Relaxed structures: InGa2AlO6

One point defect at a time was put into InGa2AlO6: Ga-on-Al antisite; In-on-Al antisite; Al-on-In antisite. The perfect cell has 40 atoms. Its lattice was held, and the atoms relaxed.

A neutral Ga-on-Al antisite in InGa2AlO6 (R3), 40-atom cell, relaxed in r2SCAN (VASP):
{"group": "R3", "cell": {"a": 10.141, "c": 13.645}, "sites": [["Al", "9b", 0.0003, 0.5003, 0.3489], ["Ga", "3a", 0, 0, 0.1404], ["Ga", "3a", 0, 0, 0.3529], ["Ga", "3a", 0, 0, 0.649], ["Ga", "9b", 0.002, 0.5005, 0.6491], ["Ga", "9b", 0.1674, 0.8313, 0.4747], ["In", "3a", 0, 0, 0.8621], ["In", "9b", 0.0007, 0.5, 0.8626], ["O", "9b", 0.0028, 0.6614, 0.7455], ["O", "9b", 0.0044, 0.1614, 0.7462], ["O", "9b", 0.0048, 0.1745, 0.0788], ["O", "9b", 0.0307, 0.8474, 0.5868], ["O", "9b", 0.0316, 0.3474, 0.5873], ["O", "9b", 0.1532, 0.6841, 0.5869], ["O", "9b", 0.1539, 0.1365, 0.2511], ["O", "9b", 0.1637, 0.4882, 0.0806]]}

A neutral Al-on-In antisite in InGa2AlO6 (R3), 40-atom cell, relaxed in r2SCAN (VASP):
{"group": "R3", "cell": {"a": 10.141, "c": 13.645}, "sites": [["Al", "3a", 0, 0, 0.3505], ["Al", "3a", 0, 0, 0.8527], ["Al", "9b", 0.165, 0.3337, 0.6831], ["Ga", "3a", 0, 0, 0.1406], ["Ga", "3a", 0, 0, 0.6493], ["Ga", "9b", 0.0074, 0.5051, 0.6454], ["Ga", "9b", 0.1686, 0.8292, 0.4745], ["In", "9b", 0.166, 0.3336, 0.1938], ["O", "9b", 0.0045, 0.1755, 0.0805], ["O", "9b", 0.0046, 0.6781, 0.0772], ["O", "9b", 0.0072, 0.1552, 0.752], ["O", "9b", 0.0293, 0.344, 0.5901], ["O", "9b", 0.0314, 0.8438, 0.5889], ["O", "9b", 0.1523, 0.1363, 0.2542], ["O", "9b", 0.1669, 0.4957, 0.081], ["O", "9b", 0.1727, 0.6824, 0.5814]]}
